Computed properties of MgTaIr2 (Pmmm)

The starting structure is a calculated one from the Alexandria database (agm003165257).

We optimised the atoms and lattice with plane-wave PBEsol in our DFT code, keeping the symmetry. For comparison we relaxed it with the hybrid HSE06 (our DFT code).

Computing times, on virtual CPUs of a shared AMD EPYC server
Method | k-points | One run
PBEsol (our DFT code) | 13×11×6 | 41 s on 1 CPU
r2SCAN (our DFT code) | 13×11×6 | 37 s on 1 CPU
MS-B86bl (VASP) | 13×11×6 | not given
HSE03+SOC (our DFT code) | 11×9×5 | 1.8 min on 12 CPUs
HSE06 (our DFT code) | 11×9×5 | 40 s on 4 CPUs
One run is the wall time to compute the 4-atom cell from scratch, at fixed geometry with those k-points, plus any analysis of its bands, orbitals and charges, which differs between methods.

The plasma energy is the unscreened one, from the bands' slopes on the Fermi surface, which was sampled on a fine grid of its own, and not on the k-mesh. It is not the plasmon's energy, which is shifted by transitions between bands. Among metals that have been measured, Drude fits to optical data mostly come within 10% of such values for simple and noble metals. They are up to about 40% lower for transition metals and their compounds, and lower still for strongly correlated ones. The mean over directions is a root mean square. Spin-orbit coupling can matter with Ir and Ta: in tests on metals with 5d elements, it lowered the plasma energy by 5% typically and 17% at most. The product ρλ of resistivity and mean free path follows from the Fermi surface alone, which was sampled on a fine grid of its own, and not on the k-mesh. It assumes one mean free path λ for all electrons, and gives neither ρ nor λ by itself. The smaller it is, the less resistivity a thin film's or wire's surfaces add. As a guide to real films it is rough: among metals that have been measured, fits to resistivity against thickness match it for some, and are larger for most, at times tenfold. The mean over directions is a harmonic one. Spin-orbit coupling can matter with Ir and Ta: in tests on W and Pt, it raised ρλ by 10 to 25%. HSE06 tends to make a metal's bands too wide and its moments too large, so a GGA is often nearer to measurement.

Property | Method and value
Formation energy (eV/atom) | PBEsol gives −0.520, HSE06 gives −0.695
Volume per atom (Å³) | PBEsol gives 15.32, HSE06 gives 15.48
Drude plasma energy (mean over directions), in eV | PBEsol gives 5.75
Resistivity times mean free path, ρλ (mean over directions), in 10⁻¹⁶ Ω m² | PBEsol gives 10.51

It has no band gap in PBEsol, and the states at the Fermi level are mainly Ta d and Ir d. It has none in HSE03+SOC or HSE06 either.

At 0 K, PBEsol finds an imaginary vibration in a supercell of 128 atoms, which may only come from too few k-points, though PBEsol in the program GPAW finds no imaginary vibration at the zone centre.

The crystal is orthorhombic (Pmmm). Its primitive cell in fractional coordinates:
a, b, c = 2.948, 3.468, 5.996 Å; α, β, γ = 90°, 90°, 90°
Mg 0 0 0
Ta 0 0 0.5
Ir 0.5 0.5 0.2526
Ir 0.5 0.5 0.7474